Relaxed structures: LaB6

One point defect at a time was put into LaB6: La vacancy; B interstitial; La interstitial. The perfect cell has 28 atoms. Its lattice was held, and the atoms relaxed.

A neutral La vacancy in LaB6 (Pm-3m), 28-atom cell, relaxed in r2SCAN (VASP):
{"group": "Im-3m", "cell": {"a": 8.304}, "sites": [["B", "48k", 0.1008, 0.2489, 0.2489], ["La", "6b", 0, 0, 0.5]]}

A neutral B interstitial in LaB6 (Pm-3m), 28-atom cell, relaxed in r2SCAN (VASP):
29
Lattice="0 0 7.1916 0 -6.7803 -2.3972 5.8719 3.3902 -2.3972" pbc="T T T"
B 2.12 -4.497 -2.888
B 3.869 -4.49 -2.879
B 5.043 0.596 -2.878
La 2.977 -1.647 -2.302
B 0.925 -3.807 -1.913
B 5.043 -3.808 -1.914
B 5.847 -2.235 -1.861
B 3.891 1.261 -1.937
B 3.058 0.759 -0.562
B 0.033 -4.312 -0.463
B 0.901 -2.764 -0.437
B 5.002 -2.771 -0.447
La 2.977 -4.895 -0.005
La 5.868 0.022 0.058
B 3.076 -0.57 0.355
B 3.827 -2.093 0.512
B 2.033 -2.022 0.612
B 1.997 -0.398 1.555
B 0.927 -6.185 1.917
B 3.076 -2.748 1.896
B 3.705 -1.057 1.977
B 5.847 2.497 1.985
La 5.868 -3.226 2.354
B 1.997 -1.674 2.458
B 3.058 -4.056 2.842
B 2.108 -5.507 2.875
B 0.921 -0.415 2.886
B 4.989 -0.403 2.901
B 0.033 -2.272 5.287

A neutral B interstitial in LaB6 (Pm-3m), 28-atom cell, relaxed in PBEsol (VASP):
29
Lattice="0 0 7.1543 0 -6.7451 -2.3848 5.8414 3.3726 -2.3848" pbc="T T T"
B 2.105 -4.471 -2.87
B 3.85 -4.466 -2.862
B 5.016 0.593 -2.862
La 2.97 -1.638 -2.283
B 0.922 -3.789 -1.904
B 5.011 -3.788 -1.903
B 5.823 -2.226 -1.857
B 3.87 1.254 -1.926
B 3.036 0.757 -0.553
B 0.035 -4.291 -0.462
B 4.976 -2.757 -0.445
B 0.903 -2.75 -0.435
La 2.97 -4.862 -0.003
La 5.831 0.014 0.054
B 3.064 -0.571 0.351
B 3.81 -2.083 0.508
B 2.019 -2.011 0.61
B 1.982 -0.387 1.547
B 0.921 -6.149 1.911
B 3.064 -2.735 1.881
B 3.684 -1.049 1.97
B 5.823 2.48 1.97
La 5.831 -3.21 2.333
B 1.982 -1.669 2.453
B 3.036 -4.03 2.832
B 2.095 -5.479 2.859
B 0.915 -0.412 2.871
B 4.964 -0.405 2.881
B 0.035 -2.261 5.257

A neutral La interstitial in LaB6 (Pm-3m), 28-atom cell, relaxed in r2SCAN (VASP):
{"group": "I4/mmm", "cell": {"a": 8.304, "c": 8.304}, "sites": [["B", "16l", 0.0966, 0.2859, 0], ["B", "16l", 0.0984, 0.2458, 0.5], ["B", "16m", 0.2436, 0.2436, 0.1485], ["La", "2a", 0, 0, 0], ["La", "4d", 0, 0.5, 0.25], ["La", "4e", 0, 0, 0.3234]]}

A neutral La interstitial in LaB6 (Pm-3m), 28-atom cell, relaxed in PBEsol (VASP):
{"group": "I4/mmm", "cell": {"a": 8.261, "c": 8.261}, "sites": [["B", "16l", 0.0967, 0.2855, 0], ["B", "16l", 0.0983, 0.2454, 0.5], ["B", "16m", 0.2436, 0.2436, 0.149], ["La", "2a", 0, 0, 0], ["La", "4d", 0, 0.5, 0.25], ["La", "4e", 0, 0, 0.3231]]}
